Relaxed structures: GeTiO4

Biaxial strain was applied to GeTiO4 in the (0001) plane. Positive strain is tensile. Indices refer to the conventional cell of the ordered crystal (P312). The atoms and the rest of the lattice relaxed, so that the only stress is the imposed one.

GeTiO4 (P312), -1% biaxial strain in the (0001) plane, relaxed in r2SCAN (VASP):
{"group": "P312", "cell": {"a": 5.518, "c": 9.445}, "sites": [["Ge", "2i", "2/3", "1/3", 0.1822], ["O", "1b", 0, 0, 0.5], ["O", "1e", "2/3", "1/3", 0], ["O", "6l", 0.3405, 0.0791, 0.7556], ["Ti", "2g", 0, 0, 0.3085]]}

GeTiO4 (P312), -1% biaxial strain in the (0001) plane, relaxed in PBEsol (VASP):
{"group": "P312", "cell": {"a": 5.561, "c": 9.424}, "sites": [["Ge", "2i", "2/3", "1/3", 0.1829], ["O", "1b", 0, 0, 0.5], ["O", "1e", "2/3", "1/3", 0], ["O", "6l", 0.3398, 0.0867, 0.7549], ["Ti", "2g", 0, 0, 0.3085]]}

GeTiO4 (P312), -0.5% biaxial strain in the (0001) plane, relaxed in r2SCAN (VASP):
{"group": "P312", "cell": {"a": 5.546, "c": 9.431}, "sites": [["Ge", "2i", "2/3", "1/3", 0.1825], ["O", "1b", 0, 0, 0.5], ["O", "1e", "2/3", "1/3", 0], ["O", "6l", 0.3405, 0.0836, 0.7555], ["Ti", "2g", 0, 0, 0.3082]]}

GeTiO4 (P312), -0.5% biaxial strain in the (0001) plane, relaxed in PBEsol (VASP):
{"group": "P312", "cell": {"a": 5.589, "c": 9.411}, "sites": [["Ge", "2i", "2/3", "1/3", 0.1831], ["O", "1b", 0, 0, 0.5], ["O", "1e", "2/3", "1/3", 0], ["O", "6l", 0.3398, 0.0918, 0.7547], ["Ti", "2g", 0, 0, 0.3082]]}

GeTiO4 (P312), +0.5% biaxial strain in the (0001) plane, relaxed in r2SCAN (VASP):
{"group": "P312", "cell": {"a": 5.602, "c": 9.404}, "sites": [["Ge", "2i", "2/3", "1/3", 0.183], ["O", "1b", 0, 0, 0.5], ["O", "1e", "2/3", "1/3", 0], ["O", "6l", 0.3405, 0.0934, 0.7553], ["Ti", "2g", 0, 0, 0.3078]]}

GeTiO4 (P312), +0.5% biaxial strain in the (0001) plane, relaxed in PBEsol (VASP):
{"group": "P312", "cell": {"a": 5.645, "c": 9.386}, "sites": [["Ge", "2i", "2/3", "1/3", 0.1836], ["O", "1b", 0, 0, 0.5], ["O", "1e", "2/3", "1/3", 0], ["O", "6l", 0.3398, 0.1028, 0.7545], ["Ti", "2g", 0, 0, 0.3078]]}

GeTiO4 (P312), +1% biaxial strain in the (0001) plane, relaxed in r2SCAN (VASP):
{"group": "P312", "cell": {"a": 5.629, "c": 9.391}, "sites": [["Ge", "2i", "2/3", "1/3", 0.1833], ["O", "1b", 0, 0, 0.5], ["O", "1e", "2/3", "1/3", 0], ["O", "6l", 0.3405, 0.0987, 0.7551], ["Ti", "2g", 0, 0, 0.3075]]}

GeTiO4 (P312), +1% biaxial strain in the (0001) plane, relaxed in PBEsol (VASP):
{"group": "P312", "cell": {"a": 5.673, "c": 9.373}, "sites": [["Ge", "2i", "2/3", "1/3", 0.1839], ["O", "1b", 0, 0, 0.5], ["O", "1e", "2/3", "1/3", 0], ["O", "6l", 0.3398, 0.1088, 0.7544], ["Ti", "2g", 0, 0, 0.3076]]}

GeTiO4 (P312), +1% biaxial strain in the (0001) plane, other dimensions held, relaxed in r2SCAN (VASP):
{"group": "P312", "cell": {"a": 5.629, "c": 9.42}, "sites": [["Ge", "2i", "2/3", "1/3", 0.1829], ["O", "1b", 0, 0, 0.5], ["O", "1e", "2/3", "1/3", 0], ["O", "6l", 0.3404, 0.0999, 0.7553], ["Ti", "2g", 0, 0, 0.3079]]}

GeTiO4 (P312), +1% biaxial strain in the (0001) plane, other dimensions held, relaxed in PBEsol (VASP):
{"group": "P312", "cell": {"a": 5.673, "c": 9.398}, "sites": [["Ge", "2i", "2/3", "1/3", 0.1836], ["O", "1b", 0, 0, 0.5], ["O", "1e", "2/3", "1/3", 0], ["O", "6l", 0.3397, 0.1099, 0.7545], ["Ti", "2g", 0, 0, 0.3079]]}
